Relaxed structures: Al5InSb6

Biaxial strain was applied to Al5InSb6 in the (0001) plane. Positive strain is tensile. The atoms and the rest of the lattice relaxed, so that the only stress is the imposed one.

Al5InSb6 (P31m), relaxed in LDA (VASP):
{"group": "P31m", "cell": {"a": 7.546, "c": 7.178}, "sites": [["Al", "2b", "1/3", "2/3", 0.9884], ["Al", "3c", 0, 0.663, 0.4874], ["In", "1a", 0, 0, 0.9894], ["Sb", "1a", 0, 0, 0.3788], ["Sb", "2b", "1/3", "2/3", 0.3595], ["Sb", "3c", 0, 0.653, 0.8579]]}

Al5InSb6 (P31m), -2% biaxial strain in the (0001) plane, relaxed in LDA (VASP):
{"group": "P31m", "cell": {"a": 7.395, "c": 7.254}, "sites": [["Al", "2b", "1/3", "2/3", 0.9908], ["Al", "3c", 0, 0.6625, 0.4898], ["In", "1a", 0, 0, 0.9928], ["Sb", "1a", 0, 0, 0.3767], ["Sb", "2b", "1/3", "2/3", 0.3568], ["Sb", "3c", 0, 0.6528, 0.8553]]}

Al5InSb6 (P31m), -2% biaxial strain in the (0001) plane, relaxed in PBE (CP2K):
{"group": "P31m", "cell": {"a": 7.542, "c": 7.386}, "sites": [["Al", "2b", "1/3", "2/3", 0.0097], ["Al", "3c", 0, 0.338, 0.5104], ["In", "1a", 0, 0, 0.0082], ["Sb", "1a", 0, 0, 0.6207], ["Sb", "2b", "1/3", "2/3", 0.6431], ["Sb", "3c", 0, 0.3496, 0.1447]]}

Al5InSb6 (P31m), -1% biaxial strain in the (0001) plane, relaxed in LDA (VASP):
{"group": "P31m", "cell": {"a": 7.47, "c": 7.215}, "sites": [["Al", "2b", "1/3", "2/3", 0.9896], ["Al", "3c", 0, 0.6628, 0.4886], ["In", "1a", 0, 0, 0.9911], ["Sb", "1a", 0, 0, 0.3778], ["Sb", "2b", "1/3", "2/3", 0.3582], ["Sb", "3c", 0, 0.6529, 0.8566]]}

Al5InSb6 (P31m), -1% biaxial strain in the (0001) plane, relaxed in PBE (CP2K):
{"group": "P31m", "cell": {"a": 7.619, "c": 7.352}, "sites": [["Al", "2b", "1/3", "2/3", 0.9892], ["Al", "3c", 0, 0.6622, 0.4886], ["In", "1a", 0, 0, 0.9904], ["Sb", "1a", 0, 0, 0.3802], ["Sb", "2b", "1/3", "2/3", 0.358], ["Sb", "3c", 0, 0.6506, 0.8565]]}

Al5InSb6 (P31m), +1% biaxial strain in the (0001) plane, relaxed in LDA (VASP):
{"group": "P31m", "cell": {"a": 7.621, "c": 7.143}, "sites": [["Al", "2b", "1/3", "2/3", 0.9873], ["Al", "3c", 0, 0.6632, 0.4863], ["In", "1a", 0, 0, 0.9879], ["Sb", "1a", 0, 0, 0.3798], ["Sb", "2b", "1/3", "2/3", 0.3607], ["Sb", "3c", 0, 0.6531, 0.8591]]}

Al5InSb6 (P31m), +1% biaxial strain in the (0001) plane, relaxed in PBE (CP2K):
{"group": "P31m", "cell": {"a": 7.773, "c": 7.29}, "sites": [["Al", "2b", "1/3", "2/3", 0.987], ["Al", "3c", 0, 0.6625, 0.4867], ["In", "1a", 0, 0, 0.9882], ["Sb", "1a", 0, 0, 0.3822], ["Sb", "2b", "1/3", "2/3", 0.3599], ["Sb", "3c", 0, 0.6508, 0.8586]]}

Al5InSb6 (P31m), +2% biaxial strain in the (0001) plane, relaxed in LDA (VASP):
{"group": "P31m", "cell": {"a": 7.697, "c": 7.109}, "sites": [["Al", "2b", "1/3", "2/3", 0.9861], ["Al", "3c", 0, 0.6633, 0.4853], ["In", "1a", 0, 0, 0.9866], ["Sb", "1a", 0, 0, 0.3809], ["Sb", "2b", "1/3", "2/3", 0.3618], ["Sb", "3c", 0, 0.6533, 0.8603]]}

Al5InSb6 (P31m), +2% biaxial strain in the (0001) plane, relaxed in PBE (CP2K):
{"group": "P31m", "cell": {"a": 7.85, "c": 7.261}, "sites": [["Al", "2b", "1/3", "2/3", 0.9859], ["Al", "3c", 0, 0.6626, 0.4859], ["In", "1a", 0, 0, 0.9873], ["Sb", "1a", 0, 0, 0.3832], ["Sb", "2b", "1/3", "2/3", 0.3607], ["Sb", "3c", 0, 0.6509, 0.8596]]}

Al5InSb6 (P31m), +2% biaxial strain in the (0001) plane, other dimensions held, relaxed in LDA (VASP):
{"group": "P31m", "cell": {"a": 7.697, "c": 7.178}, "sites": [["Al", "2b", "1/3", "2/3", 0.9868], ["Al", "3c", 0, 0.6633, 0.4861], ["In", "1a", 0, 0, 0.9874], ["Sb", "1a", 0, 0, 0.3799], ["Sb", "2b", "1/3", "2/3", 0.361], ["Sb", "3c", 0, 0.6533, 0.8596]]}

Al5InSb6 (P31m), +2% biaxial strain in the (0001) plane, other dimensions held, relaxed in PBE (CP2K):
{"group": "P31m", "cell": {"a": 7.85, "c": 7.32}, "sites": [["Al", "2b", "1/3", "2/3", 0.9864], ["Al", "3c", 0, 0.6626, 0.4865], ["In", "1a", 0, 0, 0.9879], ["Sb", "1a", 0, 0, 0.3824], ["Sb", "2b", "1/3", "2/3", 0.3602], ["Sb", "3c", 0, 0.6509, 0.859]]}
